Orthorhombic Ti2TaSn from first principles

The starting structure is a calculated one, made by putting other elements into a structure from the Materials Project or the Crystallography Open Database and relaxing it with the learned potential PET-OMat.

How was it computed?
The DFT code relaxed the cell in r2SCAN, with the DFT code's soft PAW datasets, plane waves to 500 eV, Gaussian smearing of 0.1 eV. A copy was also relaxed with the hybrid HSE06.

Computing times, on virtual CPUs of a shared AMD EPYC server
Method | k-points | One run
r2SCAN | 7×7×7 | 42 s on 1 CPU
r2SCAN+SOC | 7×7×7 | 96 s on 2 CPUs
HSE03 | 6×6×6 | 79 s on 4 CPUs
HSE06 | 6×6×6 | 74 s on 4 CPUs
PBEsol+DMFT (w2dynamics) | 8×6×6 | not given
One run is the wall time to compute the 8-atom cell from scratch, at fixed geometry with those k-points, plus any analysis of its bands, orbitals and charges, which differs between methods. DMFT's k-points and times are for primitive cells, which can have fewer atoms, and one run covers its bands and all the iterations of its loop.

The resistivity is only the part that phonons cause in a perfect, ordered crystal, by the Boltzmann equation with harmonic phonons and no thermal expansion. In tests, half of 74 compounds measured 1.1 to 2 times r2SCAN's value, or 1.2 to 2.1 times PBEsol's, in part from their defects. A quarter measured more, carbides often several times as much, and a few about a third less than was computed. Spin-orbit coupling is left out, and can matter with Ta: in tests with Ta, W, Re, Ir and Pt, leaving it out put the resistivity 4 to 36% low. With a mean free path under about 3 nm a real metal's resistivity begins to saturate. That is left out, and may be why PBEsol puts titanium's and vanadium's about 25% high. Vanadium's is 60% high in r2SCAN, which makes its coupling too strong. The mean over directions is the inverse of the mean conductivity, and is near a polycrystal's value. HSE06 tends to make a metal's bands too wide and its moments too large, so a GGA is often nearer to measurement.

Where are the atoms?
The crystal is orthorhombic (Cmcm). Its primitive cell in fractional coordinates:
a, b, c = 5.759, 5.759, 4.729 Å; α, β, γ = 90°, 90°, 114.17°
Ti 0.143 0.3483 0.75
Ti 0.857 0.6517 0.25
Ti 0.3483 0.143 0.25
Ti 0.6517 0.857 0.75
Sn 0.1585 0.8415 0.75
Sn 0.8415 0.1585 0.25
Ta 0.6308 0.3692 0.75
Ta 0.3692 0.6308 0.25

What is known of its stability?
At 0 K, r2SCAN finds no imaginary vibration in a supercell of 96 atoms.

What does the calculation predict?
Property | Method and value
Formation energy (eV/atom) | r2SCAN gives −0.307, HSE06 gives −0.314
Volume per atom (Å³) | r2SCAN gives 17.89, HSE06 gives 17.76
Resistivity from phonons at 300 K (mean over directions), in μΩ cm | r2SCAN gives 59.5

It has no band gap in r2SCAN, and the states at the Fermi level are mainly Ti d and Ta d. It has none in HSE03 or HSE06 either. Dynamical mean-field theory (PBEsol+DMFT in w2dynamics; U = 3.7 eV and J = 0.57 eV on Ti d) describes the paramagnet at 600 K. Such results depend on U and J. The paramagnet is a Fermi liquid. It has a mass enhancement of 1.1 and no large unscreened d moment.